Relaxed structures: WS2

A second layer was laid on a sheet of WS2, in different stackings. The atoms and the in-plane lattice relaxed, and the threefold axis kept the layers from sliding.

A sheet of WS2, relaxed in PBE+D3(BJ) (VASP):
3
Lattice="3.1588 0 0 -1.5794 2.7356 0 0 0 16.1514" pbc="T T F"
S 0 1.824 6.499
W 1.579 0.912 8.076
S 0 1.824 9.652

A sheet of WS2, two layers, parallel, S over S, relaxed in PBE+D3(BJ) (VASP):
6
Lattice="3.1564 0 0 -1.5782 2.7335 0 0 0 23.0057" pbc="T T F"
S 0 0 6.585
W 0 1.822 8.162
S 0 0 9.738
S 0 0 13.268
W 0 1.822 14.843
S 0 0 16.421

A sheet of WS2, two layers, parallel, S over W, relaxed in PBE+D3(BJ) (VASP):
6
Lattice="3.1578 0 0 -1.5789 2.7347 0 0 0 22.3057" pbc="T T F"
S 0 0 6.543
W 0 1.823 8.12
S 0 0 9.694
S 0 1.823 12.613
W 1.579 0.912 14.186
S 0 1.823 15.762

A sheet of WS2, two layers, turned 180°, S over S, relaxed in PBE+D3(BJ) (VASP):
6
Lattice="3.1565 0 0 -1.5782 2.7336 0 0 0 23.0057" pbc="T T F"
S 0 0 6.6
W 0 1.822 8.178
S 0 0 9.753
S 0 0 13.253
W 1.578 0.911 14.828
S 0 0 16.405

A sheet of WS2, two layers, turned 180°, S over W, relaxed in PBE+D3(BJ) (VASP):
6
Lattice="3.1562 0 0 -1.5781 2.7333 0 0 0 22.3057" pbc="T T F"
S 0 0 6.535
W 0 1.822 8.111
S 0 0 9.686
S 0 1.822 12.619
W 0 0 14.194
S 0 1.822 15.771
